Relaxed structures: LiAuS

In LiAuS, one Li atom in 8 was replaced by Zn or Cd. All runs used one cell of 24 atoms, in which the atoms and the lattice relaxed.

LiAuS (Fddd), relaxed in r2SCAN (our DFT code):
{"group": "Fddd", "origin": 2, "cell": {"a": 8.988, "b": 9.054, "c": 11.241}, "sites": [["Au", "16d", 0, 0, 0.5], ["Li", "16g", 0.125, 0.125, 0.2733], ["S", "16e", 0.0877, 0.375, 0.375]]}

LiAuS (Fddd), relaxed in r2SCAN+D4 (our DFT code):
{"group": "Fddd", "origin": 2, "cell": {"a": 8.941, "b": 8.981, "c": 11.193}, "sites": [["Au", "16d", 0, 0, 0.5], ["Li", "16g", 0.125, 0.125, 0.2736], ["S", "16e", 0.086, 0.375, 0.375]]}

Zn substituting for Li in LiAuS (Fddd), 1 in 8, relaxed in r2SCAN (our DFT code):
24
Lattice="-0.0519 4.6141 -5.622 -0.0519 4.6141 5.622 8.7834 -0.1042 0" pbc="T T T"
S 6.87 4.441 -5.478
S 1.81 4.683 -5.478
Au 3.274 3.435 -4.165
Au 5.406 5.689 -4.165
Li -0.052 4.614 -3.759
S 8.446 2.144 -2.685
S 0.233 6.98 -2.685
Li 4.34 4.562 -1.85
Au 1.166 3.46 -1.384
Au 7.514 5.664 -1.384
Au 3.288 1.155 -1.325
Au 5.391 7.969 -1.325
Li 6.471 1.973 -1.152
Li 2.208 7.151 -1.152
S 6.164 4.267 -0.095
S 2.515 4.857 -0.095
Li 1.978 2.355 1.118
Li 6.702 6.769 1.118
Au 7.721 3.319 1.372
Zn 4.34 4.562 1.434
Au 0.959 5.805 1.372
S 4.05 2.535 2.617
S 4.629 6.589 2.617
Li -0.052 4.614 4.041

Zn substituting for Li in LiAuS (Fddd), 1 in 8, relaxed in PBE (Quantum ESPRESSO):
24
Lattice="-0.0564 4.6535 -5.6758 -0.0564 4.6535 5.6758 8.8299 -0.1132 0" pbc="T T T"
S 6.911 4.474 -5.539
S 1.806 4.719 -5.539
Au 3.274 3.471 -4.196
Au 5.443 5.722 -4.196
Li -0.056 4.654 -3.785
S 8.476 2.156 -2.718
S 0.241 7.038 -2.718
Li 4.359 4.597 -1.854
Au 1.164 3.49 -1.405
Au 7.553 5.704 -1.405
Au 3.302 1.158 -1.34
Au 5.415 8.036 -1.34
Li 6.504 1.987 -1.143
Li 2.213 7.206 -1.143
S 6.197 4.302 -0.091
S 2.52 4.892 -0.091
Li 1.985 2.365 1.113
Li 6.732 6.829 1.113
Au 7.777 3.339 1.375
Au 0.941 5.855 1.375
Zn 4.359 4.597 1.472
S 4.073 2.531 2.652
S 4.644 6.663 2.652
Li -0.056 4.654 4.048

Zn substituting for Li in LiAuS (Fddd), 1 in 8, relaxed in r2SCAN+D4 (our DFT code):
24
Lattice="-0.0519 4.5767 -5.5945 -0.0519 4.5767 5.5945 8.7357 -0.1039 0" pbc="T T T"
S 6.847 4.397 -5.45
S 1.785 4.653 -5.45
Au 3.252 3.408 -4.145
Au 5.379 5.641 -4.145
Li -0.052 4.577 -3.735
S 8.383 2.125 -2.666
S 0.249 6.925 -2.666
Li 4.316 4.525 -1.846
Au 1.162 3.429 -1.378
Au 7.47 5.621 -1.378
Au 3.279 1.155 -1.311
Au 5.353 7.894 -1.311
Li 6.43 1.942 -1.142
Li 2.202 7.107 -1.142
S 6.123 4.218 -0.102
S 2.509 4.831 -0.102
Li 1.963 2.351 1.105
Li 6.669 6.698 1.105
Au 7.686 3.285 1.361
Zn 4.316 4.525 1.429
Au 0.946 5.764 1.361
S 4.01 2.508 2.604
S 4.622 6.542 2.604
Li -0.052 4.577 4.021

Cd substituting for Li in LiAuS (Fddd), 1 in 8, spin-polarized, relaxed in r2SCAN (our DFT code):
24
Lattice="0.0226 4.7528 -5.5744 0.0226 4.7528 5.5744 8.9129 0.0432 0" pbc="T T T"
Au 3.349 3.684 -4.25
Au 5.609 5.865 -4.25
Li 0.023 4.753 -3.978
S 4.772 2.73 -2.682
S 4.186 6.819 -2.682
Au 3.32 1.347 -1.445
Au 1.056 3.57 -1.409
Li 4.479 4.774 -1.431
Au 7.902 5.979 -1.409
Au 5.638 8.202 -1.445
Li 6.737 2.438 -1.091
Li 2.221 7.11 -1.091
S 2.498 4.686 0.043
S 6.46 4.862 0.043
Li 2.299 2.274 1.124
Li 6.659 7.275 1.124
Au 7.843 3.59 1.396
Au 1.115 5.959 1.396
Cd 4.479 4.774 1.919
S 0.381 2.336 2.725
S 8.577 7.213 2.725
Li 0.023 4.753 3.801
S 1.931 4.775 5.435
S 7.027 4.774 5.435

Cd substituting for Li in LiAuS (Fddd), 1 in 8, spin-polarized, relaxed in PBE (Quantum ESPRESSO):
24
Lattice="0.0172 4.7968 -5.6181 0.0172 4.7968 5.6181 8.9789 0.0332 0" pbc="T T T"
Au 3.359 3.73 -4.274
Au 5.654 5.897 -4.274
Li 0.017 4.797 -3.984
S 4.791 2.746 -2.706
S 4.222 6.881 -2.706
Au 3.324 1.371 -1.453
Au 5.689 8.256 -1.453
Au 1.036 3.61 -1.423
Li 4.507 4.813 -1.449
Au 7.978 6.017 -1.423
Li 6.781 2.438 -1.089
Li 2.232 7.189 -1.089
S 2.495 4.746 0.027
S 6.518 4.881 0.027
Li 2.309 2.308 1.121
Li 6.704 7.319 1.121
Au 7.915 3.611 1.4
Au 1.099 6.016 1.4
Cd 4.507 4.813 1.927
S 0.397 2.37 2.749
S 8.616 7.257 2.749
Li 0.017 4.797 3.827
S 1.931 4.829 5.487
S 7.082 4.798 5.487

Cd substituting for Li in LiAuS (Fddd), 1 in 8, spin-polarized, relaxed in r2SCAN+D4 (our DFT code):
24
Lattice="0.0179 4.7073 -5.561 0.0179 4.7073 5.561 8.8606 0.0343 0" pbc="T T T"
Au 3.324 3.634 -4.236
Au 5.573 5.815 -4.236
Li 0.018 4.707 -3.966
S 4.76 2.699 -2.673
S 4.136 6.75 -2.673
Au 3.306 1.33 -1.43
Au 1.043 3.53 -1.409
Li 4.448 4.724 -1.429
Au 7.853 5.919 -1.409
Au 5.59 8.119 -1.43
Li 6.701 2.41 -1.086
Li 2.196 7.039 -1.086
S 2.491 4.632 0.042
S 6.405 4.817 0.042
Li 2.286 2.25 1.113
Li 6.61 7.199 1.113
Au 7.788 3.545 1.388
Au 1.109 5.904 1.388
Cd 4.448 4.724 1.914
S 0.392 2.317 2.712
S 8.504 7.132 2.712
Li 0.018 4.707 3.786
S 1.902 4.722 5.427
S 6.994 4.727 5.427
